Relaxed structures: Ag4CuIn3

Films of Ag4CuIn3 with (11-20) faces were cut to different thicknesses. Each has the bulk's composition, and bare surfaces. The in-plane lattice was held at the bulk's, and all atoms relaxed.

The (11-20) surface of Ag4CuIn3 (P3m1), 4.6 Å film, relaxed in r2SCAN:
24
Lattice="18.2512 0 0 0 5.3646 0 0 0 16.0724" pbc="T T F"
In 15.784 1.071 6.202
In 9.274 2.693 6.168
In 2.217 4.301 6.213
Ag 6.922 1.162 6.66
Ag 18.108 2.675 6.666
Ag 4.594 2.782 6.674
Ag 11.665 4.219 6.674
Cu 13.645 2.473 6.868
Ag 4.615 0.06 8.036
Cu 13.69 0.166 8.036
In 2.228 1.567 8.036
Ag 11.458 1.585 8.036
Ag 6.926 3.759 8.036
In 15.708 3.818 8.036
In 9.228 5.328 8.036
Ag 18.119 5.339 8.036
Cu 13.645 2.473 9.205
Ag 6.922 1.162 9.412
Ag 18.108 2.675 9.406
Ag 4.594 2.782 9.399
Ag 11.665 4.219 9.399
In 15.784 1.071 9.871
In 9.274 2.693 9.905
In 2.217 4.301 9.859

The (11-20) surface of Ag4CuIn3 (P3m1), 4.6 Å film, relaxed in PBEsol:
24
Lattice="18.0414 0 0 0 5.3068 0 0 0 16.0724" pbc="T T F"
In 15.622 1.05 6.246
In 9.148 2.662 6.203
In 2.2 4.271 6.256
Ag 6.833 1.114 6.673
Ag 4.544 2.739 6.683
Ag 17.915 2.66 6.67
Ag 11.513 4.194 6.683
Cu 13.484 2.463 6.865
Ag 4.551 0.043 8.036
Cu 13.525 0.147 8.036
In 2.214 1.577 8.036
Ag 11.318 1.589 8.036
Ag 6.848 3.692 8.036
In 15.546 3.76 8.036
In 9.118 5.269 8.036
Ag 17.921 5.296 8.036
Cu 13.484 2.463 9.208
Ag 6.833 1.114 9.4
Ag 4.544 2.739 9.389
Ag 17.915 2.66 9.402
Ag 11.513 4.194 9.39
In 15.622 1.05 9.826
In 2.2 4.271 9.817
In 9.148 2.662 9.869

The (11-20) surface of Ag4CuIn3 (P3m1), 6.1 Å film, relaxed in r2SCAN:
32
Lattice="18.2512 0 0 0 5.3646 0 0 0 17.6087" pbc="T T F"
In 15.711 1.287 6.228
In 9.237 2.555 6.196
In 2.276 4.356 6.178
Ag 6.88 1.062 6.787
Ag 4.581 2.705 6.807
Ag 18.141 2.766 6.817
Ag 11.605 4.074 6.811
Cu 13.698 2.646 7.503
Cu 13.711 0.072 7.65
Ag 18.188 0.082 7.801
Ag 11.491 1.431 7.948
In 2.244 1.653 7.93
In 9.205 5.214 7.873
Ag 4.559 5.362 7.919
Ag 6.887 3.679 7.961
In 15.846 3.973 7.954
Ag 6.887 0.997 9.647
In 15.846 1.29 9.654
In 9.205 2.531 9.736
Ag 4.559 2.68 9.69
Ag 11.491 4.113 9.661
In 2.244 4.335 9.679
Ag 18.188 2.764 9.808
Cu 13.711 2.754 9.958
Cu 13.698 5.329 10.106
Ag 4.581 0.023 10.802
Ag 18.141 0.084 10.792
Ag 11.605 1.391 10.798
Ag 6.88 3.745 10.822
In 2.276 1.674 11.431
In 15.711 3.969 11.38
In 9.237 5.237 11.412

The (11-20) surface of Ag4CuIn3 (P3m1), 6.1 Å film, relaxed in PBEsol:
32
Lattice="18.0414 0 0 0 5.3068 0 0 0 17.6087" pbc="T T F"
In 15.563 1.256 6.303
In 9.116 2.533 6.276
In 2.257 4.311 6.251
Ag 6.792 1.038 6.802
Ag 4.533 2.673 6.806
Ag 17.951 2.741 6.828
Ag 11.445 4.047 6.818
Cu 13.53 2.628 7.471
Cu 13.541 0.057 7.686
Ag 17.986 0.086 7.861
In 2.233 1.644 7.938
In 9.089 5.17 7.89
Ag 4.505 5.298 7.949
Ag 11.351 1.435 7.982
Ag 6.807 3.626 7.98
In 15.674 3.911 7.963
Ag 6.807 0.972 9.629
In 15.674 1.258 9.646
Ag 11.351 4.089 9.627
In 9.089 2.516 9.719
Ag 4.505 2.645 9.66
Ag 17.986 2.74 9.748
In 2.233 4.298 9.67
Cu 13.541 2.71 9.923
Cu 13.53 5.282 10.138
Ag 4.533 0.02 10.803
Ag 17.951 0.088 10.781
Ag 11.445 1.393 10.791
Ag 6.792 3.691 10.807
In 15.563 3.91 11.305
In 9.116 5.186 11.333
In 2.257 1.657 11.357

The (11-20) surface of Ag4CuIn3 (P3m1), 7.7 Å film, relaxed in r2SCAN:
40
Lattice="18.2512 0 0 0 5.3646 0 0 0 19.1449" pbc="T T F"
In 15.932 1.16 6.241
In 9.331 2.581 6.176
In 2.325 4.39 6.261
Ag 6.905 1.146 6.785
Ag 4.631 2.76 6.763
Ag 18.178 2.885 6.763
Ag 11.827 3.998 6.848
Cu 13.784 2.2 7.329
In 9.244 5.213 7.738
In 2.224 1.693 7.834
In 15.734 3.89 7.753
Ag 4.548 0.05 8.024
Ag 18.084 0.13 8.061
Ag 11.468 1.51 8.132
Ag 6.873 3.73 8.098
Cu 13.6 5.311 8.317
Ag 6.77 0.95 9.572
In 15.661 1.167 9.572
In 9.11 2.536 9.572
Ag 18.039 2.735 9.572
Ag 4.505 2.783 9.572
Cu 13.69 3.085 9.572
Ag 11.36 4.307 9.572
In 2.141 4.433 9.572
Cu 13.6 5.311 10.827
Ag 11.468 1.51 11.012
Ag 6.873 3.73 11.047
Ag 4.548 0.05 11.12
Ag 18.084 0.13 11.084
In 2.224 1.693 11.311
In 15.734 3.89 11.392
In 9.244 5.213 11.407
Cu 13.784 2.2 11.816
Ag 11.827 3.998 12.297
Ag 6.905 1.146 12.36
Ag 4.631 2.76 12.382
Ag 18.178 2.885 12.382
In 15.932 1.16 12.904
In 2.325 4.39 12.884
In 9.331 2.581 12.969

The (11-20) surface of Ag4CuIn3 (P3m1), 7.7 Å film, relaxed in PBEsol:
40
Lattice="18.0414 0 0 0 5.3068 0 0 0 19.1449" pbc="T T F"
In 9.208 2.566 6.226
In 15.759 1.111 6.281
In 2.288 4.358 6.296
Ag 6.813 1.131 6.812
Ag 4.569 2.746 6.787
Ag 17.969 2.838 6.778
Ag 11.661 3.987 6.867
Cu 13.609 2.196 7.283
In 15.568 3.816 7.81
In 9.129 5.176 7.756
In 2.207 1.69 7.855
Ag 4.493 0.051 8.053
Ag 17.9 0.116 8.068
Ag 6.799 3.68 8.11
Ag 11.334 1.519 8.151
Cu 13.45 5.255 8.318
Ag 6.714 0.923 9.572
In 15.512 1.132 9.572
In 9.009 2.525 9.572
Ag 4.465 2.732 9.572
Ag 17.862 2.7 9.572
Cu 13.491 2.975 9.572
Ag 11.231 4.288 9.572
In 2.139 4.388 9.572
Cu 13.45 5.255 10.827
Ag 11.334 1.519 10.994
Ag 6.799 3.68 11.034
Ag 4.493 0.051 11.092
Ag 17.9 0.116 11.077
In 2.207 1.69 11.29
In 15.568 3.816 11.335
In 9.129 5.176 11.389
Cu 13.609 2.196 11.862
Ag 6.813 1.131 12.333
Ag 11.661 3.987 12.278
Ag 4.569 2.746 12.358
Ag 17.969 2.838 12.367
In 2.288 4.358 12.849
In 15.759 1.111 12.864
In 9.208 2.566 12.918
